Computed properties of Mg6SSe2Te3 (Cm)

Mg6SSe2Te3 was derived from Cd6SSe2Te3 (Cm; itself made from CdSe by substitution) by replacing Cd by Mg.

Structure relaxed by PBE in the program VASP. Also run on that structure: the hybrid HSE06@PBE (GPAW). Relaxed separately: the machine-learned potential PET-OMAD-S.

Computing times, on virtual CPUs of a shared server
Method | k-points | One run
PBE (VASP) | 6×6×3 | not given
GLLB-SC (GPAW) | 6×6×3 | 11 min on 2 CPUs
HSE06@PBE (GPAW) | 3×3×2 | 6.4 min on 4 CPUs
PET-OMAD-S | n/a | under 1 s on 1 CPU
One run is the wall time to compute the 12-atom cell from scratch, at fixed geometry with those k-points, plus any analysis of its bands, orbitals and charges, which differs between methods.

Spin-orbit coupling is left out of the properties listed below, though the crystal holds Te. The formation energy's elemental references include the S8 molecule.

The crystal is monoclinic (Cm). Its primitive cell in POSCAR format:
Mg6SSe2Te3
1.0
1.1464 -4.2398 0
7.2157 4.226 0.0252
-2.6627 -0.72 10.0546
S Se Mg Te
1 2 6 3
Direct
0.5719 0.1439 0.7504
0.9046 0.8093 0.4383
0.18 0.36 0.4964
0.7111 0.4223 0.9268
0.459 0.918 0.8743
0.3883 0.7765 0.2946
0.1125 0.225 0.2434
0.0547 0.1095 0.6194
0.7733 0.5465 0.543
0.851 0.702 0.8124
0.2333 0.4666 0.0959
0.5119 0.0238 0.1534

Band gap (eV): PBE gives 1.83, HSE06@PBE gives 2.60
Formation energy (eV/atom): PBE gives −1.063, PET-OMAD-S gives −1.030
Volume per atom (Å³): PBE gives 29.72, PET-OMAD-S gives 28.84
Bulk modulus (GPa): PET-OMAD-S gives 40
Harmonic-mean electron mass (m_e): PBE gives 0.206
Harmonic-mean hole mass (m_e): PBE gives 0.59

In PBE the gap is direct; the valence edge is mainly Te p. GLLB-SC in the program GPAW disagrees on the band gap, giving 3.79 eV.

At 0 K, PET-OMAD-S finds no imaginary vibration in a supercell of 24 atoms.